Relaxed structures: Mg2Hg2SSe3

Biaxial strain was applied to Mg2Hg2SSe3 in the (10-10) plane. Positive strain is tensile. Indices refer to the conventional cell of the ordered crystal (P3m1). The atoms and the rest of the lattice relaxed, so that the only stress is the imposed one.

Mg2Hg2SSe3 (P3m1), relaxed in HISS:
{"group": "P3m1", "cell": {"a": 4.235, "c": 13.709}, "sites": [["Hg", "1b", "1/3", "2/3", 0.5033], ["Hg", "1c", "2/3", "1/3", 0.2387], ["Mg", "1b", "1/3", "2/3", 0.0023], ["Mg", "1c", "2/3", "1/3", 0.7547], ["S", "1b", "1/3", "2/3", 0.1811], ["Se", "1b", "1/3", "2/3", 0.6965], ["Se", "1c", "2/3", "1/3", 0.4326], ["Se", "1c", "2/3", "1/3", 0.9424]]}

Mg2Hg2SSe3 (P3m1), -1% biaxial strain in the (10-10) plane, relaxed in HSE06:
{"group": "Cm", "cell": {"a": 7.45, "b": 4.214, "c": 13.637, "beta": 90.02}, "sites": [["Hg", "2a", 0.1669, 0.5, 0.2374], ["Hg", "2a", 0.3327, 0, 0.5035], ["Mg", "2a", 0.1672, 0.5, 0.7548], ["Mg", "2a", 0.3334, 0, 0.001], ["S", "2a", 0.3364, 0, 0.1805], ["Se", "2a", 0.1627, 0.5, 0.433], ["Se", "2a", 0.164, 0.5, 0.9431], ["Se", "2a", 0.3366, 0, 0.6985]]}

Mg2Hg2SSe3 (P3m1), -1% biaxial strain in the (10-10) plane, relaxed in PBEsol:
{"group": "Cm", "cell": {"a": 7.423, "b": 4.195, "c": 13.543, "beta": 90.02}, "sites": [["Hg", "2a", 0.1673, 0.5, 0.2368], ["Hg", "2a", 0.3314, 0, 0.5029], ["Mg", "2a", 0.1679, 0.5, 0.7542], ["Mg", "2a", 0.3336, 0, 0.0013], ["S", "2a", 0.337, 0, 0.182], ["Se", "2a", 0.1614, 0.5, 0.4328], ["Se", "2a", 0.1639, 0.5, 0.9435], ["Se", "2a", 0.3375, 0, 0.6981]]}

Mg2Hg2SSe3 (P3m1), -1% biaxial strain in the (10-10) plane, relaxed in r2SCAN:
{"group": "Cm", "cell": {"a": 7.449, "b": 4.212, "c": 13.65, "beta": 90.03}, "sites": [["Hg", "2a", 0.1677, 0.5, 0.2373], ["Hg", "2a", 0.3309, 0, 0.5041], ["Mg", "2a", 0.1677, 0.5, 0.755], ["Mg", "2a", 0.3339, 0, 0.0005], ["S", "2a", 0.3372, 0, 0.1799], ["Se", "2a", 0.1611, 0.5, 0.4327], ["Se", "2a", 0.1644, 0.5, 0.943], ["Se", "2a", 0.3371, 0, 0.6992]]}

Mg2Hg2SSe3 (P3m1), -2% biaxial strain in the (10-10) plane, relaxed in HSE06:
{"group": "Cm", "cell": {"a": 7.528, "b": 4.171, "c": 13.499, "beta": 90.04}, "sites": [["Hg", "2a", 0.1673, 0.5, 0.2364], ["Hg", "2a", 0.3313, 0, 0.5031], ["Mg", "2a", 0.168, 0.5, 0.7544], ["Mg", "2a", 0.3339, 0, 0.0002], ["S", "2a", 0.3396, 0, 0.1809], ["Se", "2a", 0.1582, 0.5, 0.4335], ["Se", "2a", 0.1617, 0.5, 0.9437], ["Se", "2a", 0.34, 0, 0.6995]]}

Mg2Hg2SSe3 (P3m1), -2% biaxial strain in the (10-10) plane, relaxed in PBEsol:
{"group": "Cm", "cell": {"a": 7.507, "b": 4.152, "c": 13.406, "beta": 90.03}, "sites": [["Hg", "2a", 0.1679, 0.5, 0.2356], ["Hg", "2a", 0.3296, 0, 0.5025], ["Mg", "2a", 0.1692, 0.5, 0.7538], ["Mg", "2a", 0.3337, 0, 0.0006], ["S", "2a", 0.3406, 0, 0.1826], ["Se", "2a", 0.1563, 0.5, 0.4333], ["Se", "2a", 0.1611, 0.5, 0.9442], ["Se", "2a", 0.3416, 0, 0.6992]]}

Mg2Hg2SSe3 (P3m1), -2% biaxial strain in the (10-10) plane, relaxed in r2SCAN:
{"group": "Cm", "cell": {"a": 7.532, "b": 4.169, "c": 13.512, "beta": 90.05}, "sites": [["Hg", "2a", 0.1678, 0.5, 0.2363], ["Hg", "2a", 0.3298, 0, 0.5036], ["Mg", "2a", 0.1685, 0.5, 0.7545], ["Mg", "2a", 0.3343, 0, 0.9998], ["S", "2a", 0.3404, 0, 0.1804], ["Se", "2a", 0.1565, 0.5, 0.4332], ["Se", "2a", 0.162, 0.5, 0.9437], ["Se", "2a", 0.3406, 0, 0.7002]]}

Mg2Hg2SSe3 (P3m1), -3% biaxial strain in the (10-10) plane, relaxed in HSE06:
{"group": "Cm", "cell": {"a": 7.607, "b": 4.129, "c": 13.362, "beta": 90.04}, "sites": [["Hg", "2a", 0.1675, 0.5, 0.2354], ["Hg", "2a", 0.3299, 0, 0.5027], ["Mg", "2a", 0.1689, 0.5, 0.7539], ["Mg", "2a", 0.3342, 0, 0.9994], ["S", "2a", 0.3426, 0, 0.1814], ["Se", "2a", 0.1538, 0.5, 0.434], ["Se", "2a", 0.1594, 0.5, 0.9444], ["Se", "2a", 0.3436, 0, 0.7005]]}

Mg2Hg2SSe3 (P3m1), -3% biaxial strain in the (10-10) plane, relaxed in PBEsol:
{"group": "Cm", "cell": {"a": 7.593, "b": 4.11, "c": 13.27, "beta": 90.03}, "sites": [["Hg", "2a", 0.1684, 0.5, 0.2343], ["Hg", "2a", 0.3269, 0, 0.5022], ["Mg", "2a", 0.171, 0.5, 0.7533], ["Mg", "2a", 0.3342, 0, 0.9998], ["S", "2a", 0.344, 0, 0.1831], ["Se", "2a", 0.1504, 0.5, 0.4337], ["Se", "2a", 0.1588, 0.5, 0.945], ["Se", "2a", 0.3463, 0, 0.7004]]}

Mg2Hg2SSe3 (P3m1), -3% biaxial strain in the (10-10) plane, relaxed in r2SCAN:
{"group": "Cm", "cell": {"a": 7.615, "b": 4.127, "c": 13.374, "beta": 90.05}, "sites": [["Hg", "2a", 0.1683, 0.5, 0.2353], ["Hg", "2a", 0.3275, 0, 0.5031], ["Mg", "2a", 0.1697, 0.5, 0.754], ["Mg", "2a", 0.335, 0, 0.9991], ["S", "2a", 0.3439, 0, 0.1809], ["Se", "2a", 0.1511, 0.5, 0.4337], ["Se", "2a", 0.16, 0.5, 0.9444], ["Se", "2a", 0.3446, 0, 0.7012]]}

Mg2Hg2SSe3 (P3m1), -3% biaxial strain in the (10-10) plane, relaxed in HISS:
{"group": "Cm", "cell": {"a": 7.57, "b": 4.108, "c": 13.297, "beta": 90.04}, "sites": [["Hg", "2a", 0.1665, 0.5, 0.2358], ["Hg", "2a", 0.3319, 0, 0.5021], ["Mg", "2a", 0.168, 0.5, 0.7535], ["Mg", "2a", 0.3342, 0, 0], ["S", "2a", 0.342, 0, 0.1823], ["Se", "2a", 0.1554, 0.5, 0.434], ["Se", "2a", 0.1592, 0.5, 0.9444], ["Se", "2a", 0.3428, 0, 0.6996]]}

Mg2Hg2SSe3 (P3m1), -3% biaxial strain in the (10-10) plane, other dimensions held, relaxed in HSE06:
{"group": "Cm", "cell": {"a": 7.372, "b": 4.129, "c": 13.362, "beta": 90.0}, "sites": [["Hg", "2a", 0.1679, 0.5, 0.7638], ["Hg", "2a", 0.3294, 0, 0.4958], ["Mg", "2a", 0.169, 0.5, 0.2453], ["Mg", "2a", 0.3339, 0, 0.0001], ["S", "2a", 0.339, 0, 0.8197], ["Se", "2a", 0.1581, 0.5, 0.5671], ["Se", "2a", 0.1629, 0.5, 0.0565], ["Se", "2a", 0.34, 0, 0.3]]}

Mg2Hg2SSe3 (P3m1), -3% biaxial strain in the (10-10) plane, other dimensions held, relaxed in PBEsol:
{"group": "Cm", "cell": {"a": 7.339, "b": 4.11, "c": 13.27, "beta": 90.0}, "sites": [["Hg", "2a", 0.1691, 0.5, 0.7643], ["Hg", "2a", 0.3265, 0, 0.4963], ["Mg", "2a", 0.1711, 0.5, 0.2459], ["Mg", "2a", 0.3333, 0, 0.9998], ["S", "2a", 0.3401, 0, 0.8182], ["Se", "2a", 0.1555, 0.5, 0.5673], ["Se", "2a", 0.1621, 0.5, 0.0561], ["Se", "2a", 0.3423, 0, 0.3003]]}

Mg2Hg2SSe3 (P3m1), -3% biaxial strain in the (10-10) plane, other dimensions held, relaxed in r2SCAN:
{"group": "Cm", "cell": {"a": 7.369, "b": 4.127, "c": 13.374, "beta": 90.0}, "sites": [["Hg", "2a", 0.1688, 0.5, 0.7637], ["Hg", "2a", 0.3275, 0, 0.4952], ["Mg", "2a", 0.1697, 0.5, 0.2452], ["Mg", "2a", 0.334, 0, 0.0005], ["S", "2a", 0.3399, 0, 0.8203], ["Se", "2a", 0.1563, 0.5, 0.5674], ["Se", "2a", 0.163, 0.5, 0.0566], ["Se", "2a", 0.3408, 0, 0.2994]]}
